Relaxed structures: MgLa2Ir3Ge4

In MgLa2Ir3Ge4, one Mg atom in 4 was replaced by Cd or In. All runs used one cell of 40 atoms, in which the atoms and the lattice relaxed.

MgLa2Ir3Ge4 (P-4m2), relaxed in r2SCAN:
{"group": "P-4m2", "cell": {"a": 4.328, "c": 10.388}, "sites": [["Ge", "1c", 0.5, 0.5, 0.5], ["Ge", "1d", 0, 0, 0.5], ["Ge", "2g", 0, 0.5, 0.8565], ["Ir", "1b", 0.5, 0.5, 0], ["Ir", "2g", 0, 0.5, 0.6195], ["La", "2g", 0, 0.5, 0.262], ["Mg", "1a", 0, 0, 0]]}

MgLa2Ir3Ge4 (P-4m2), relaxed in PBEsol:
{"group": "P-4m2", "cell": {"a": 4.294, "c": 10.343}, "sites": [["Ge", "1c", 0.5, 0.5, 0.5], ["Ge", "1d", 0, 0, 0.5], ["Ge", "2g", 0, 0.5, 0.8564], ["Ir", "1b", 0.5, 0.5, 0], ["Ir", "2g", 0, 0.5, 0.6203], ["La", "2g", 0, 0.5, 0.2624], ["Mg", "1a", 0, 0, 0]]}

MgLa2Ir3Ge4 (P-4m2), relaxed in HSE06:
{"group": "P-4m2", "cell": {"a": 4.315, "c": 10.367}, "sites": [["Ge", "1c", 0.5, 0.5, 0.5], ["Ge", "1d", 0, 0, 0.5], ["Ge", "2g", 0, 0.5, 0.8555], ["Ir", "1b", 0.5, 0.5, 0], ["Ir", "2g", 0, 0.5, 0.6191], ["La", "2g", 0, 0.5, 0.2627], ["Mg", "1a", 0, 0, 0]]}

Cd substituting for Mg in MgLa2Ir3Ge4 (P-4m2), 1 in 4, relaxed in r2SCAN:
{"group": "I-4m2", "cell": {"a": 8.672, "c": 20.741}, "sites": [["Cd", "2a", 0, 0, 0], ["Ge", "2c", 0, 0.5, 0.25], ["Ge", "2d", 0, 0.5, 0.75], ["Ge", "4e", 0, 0, 0.2499], ["Ge", "8h", 0.2499, 0.2501, 0.25], ["Ge", "8i", 0, 0.2503, 0.428], ["Ge", "8i", 0, 0.2526, 0.9279], ["Ir", "8g", 0.2461, 0.2461, 0.5], ["Ir", "8i", 0, 0.2498, 0.8095], ["Ir", "8i", 0, 0.2499, 0.3096], ["La", "8i", 0, 0.249, 0.1308], ["La", "8i", 0, 0.2497, 0.6313], ["Mg", "2b", 0, 0, 0.5], ["Mg", "4f", 0, 0.5, 0.0002]]}

Cd substituting for Mg in MgLa2Ir3Ge4 (P-4m2), 1 in 4, relaxed in PBEsol:
{"group": "I-4m2", "cell": {"a": 8.604, "c": 20.645}, "sites": [["Cd", "2a", 0, 0, 0], ["Ge", "2c", 0, 0.5, 0.25], ["Ge", "2d", 0, 0.5, 0.75], ["Ge", "4e", 0, 0, 0.2498], ["Ge", "8h", 0.25, 0.25, 0.25], ["Ge", "8i", 0, 0.2502, 0.428], ["Ge", "8i", 0, 0.252, 0.928], ["Ir", "8g", 0.2469, 0.2469, 0.5], ["Ir", "8i", 0, 0.2497, 0.3099], ["Ir", "8i", 0, 0.25, 0.8101], ["La", "8i", 0, 0.2491, 0.1309], ["La", "8i", 0, 0.2497, 0.6315], ["Mg", "2b", 0, 0, 0.5], ["Mg", "4f", 0, 0.5, 0.0003]]}

Cd substituting for Mg in MgLa2Ir3Ge4 (P-4m2), 1 in 4, relaxed in HSE06:
{"group": "I-4m2", "cell": {"a": 8.646, "c": 20.708}, "sites": [["Cd", "2a", 0, 0, 0], ["Ge", "2c", 0, 0.5, 0.25], ["Ge", "2d", 0, 0.5, 0.75], ["Ge", "4e", 0, 0, 0.2498], ["Ge", "8h", 0.2498, 0.2502, 0.25], ["Ge", "8i", 0, 0.2503, 0.4276], ["Ge", "8i", 0, 0.2521, 0.9273], ["Ir", "8g", 0.2464, 0.2464, 0.5], ["Ir", "8i", 0, 0.2499, 0.3095], ["Ir", "8i", 0, 0.25, 0.8093], ["La", "8i", 0, 0.249, 0.1313], ["La", "8i", 0, 0.2496, 0.6317], ["Mg", "2b", 0, 0, 0.5], ["Mg", "4f", 0, 0.5, 0.0001]]}

In substituting for Mg in MgLa2Ir3Ge4 (P-4m2), 1 in 4, relaxed in r2SCAN:
{"group": "I-4m2", "cell": {"a": 8.673, "c": 20.788}, "sites": [["Ge", "2c", 0, 0.5, 0.25], ["Ge", "2d", 0, 0.5, 0.75], ["Ge", "4e", 0, 0, 0.2503], ["Ge", "8h", 0.2495, 0.2505, 0.25], ["Ge", "8i", 0, 0.2507, 0.4279], ["Ge", "8i", 0, 0.2539, 0.9269], ["In", "2a", 0, 0, 0], ["Ir", "8g", 0.2431, 0.2431, 0.5], ["Ir", "8i", 0, 0.2494, 0.8089], ["Ir", "8i", 0, 0.2502, 0.3098], ["La", "8i", 0, 0.2482, 0.1311], ["La", "8i", 0, 0.2506, 0.6315], ["Mg", "2b", 0, 0, 0.5], ["Mg", "4f", 0, 0.5, 0.5]]}

In substituting for Mg in MgLa2Ir3Ge4 (P-4m2), 1 in 4, relaxed in PBEsol:
{"group": "I-4m2", "cell": {"a": 8.604, "c": 20.697}, "sites": [["Ge", "2c", 0, 0.5, 0.25], ["Ge", "2d", 0, 0.5, 0.75], ["Ge", "4e", 0, 0, 0.2502], ["Ge", "8h", 0.2496, 0.2504, 0.25], ["Ge", "8i", 0, 0.2504, 0.4278], ["Ge", "8i", 0, 0.2542, 0.927], ["In", "2a", 0, 0, 0], ["Ir", "8g", 0.2443, 0.2443, 0.5], ["Ir", "8i", 0, 0.2496, 0.8094], ["Ir", "8i", 0, 0.2501, 0.3101], ["La", "8i", 0, 0.2481, 0.1311], ["La", "8i", 0, 0.2505, 0.6317], ["Mg", "2b", 0, 0, 0.5], ["Mg", "4f", 0, 0.5, 0.0003]]}

In substituting for Mg in MgLa2Ir3Ge4 (P-4m2), 1 in 4, relaxed in HSE06:
{"group": "I-4m2", "cell": {"a": 8.647, "c": 20.75}, "sites": [["Ge", "2c", 0, 0.5, 0.25], ["Ge", "2d", 0, 0.5, 0.75], ["Ge", "4e", 0, 0, 0.2506], ["Ge", "8h", 0.2493, 0.2507, 0.25], ["Ge", "8i", 0, 0.251, 0.4276], ["Ge", "8i", 0, 0.2535, 0.9264], ["In", "2a", 0, 0, 0], ["Ir", "8g", 0.2422, 0.2422, 0.5], ["Ir", "8i", 0, 0.2492, 0.8085], ["Ir", "8i", 0, 0.2503, 0.3099], ["La", "8i", 0, 0.2476, 0.1314], ["La", "8i", 0, 0.2516, 0.632], ["Mg", "2b", 0, 0, 0.5], ["Mg", "4f", 0, 0.5, 0.5005]]}
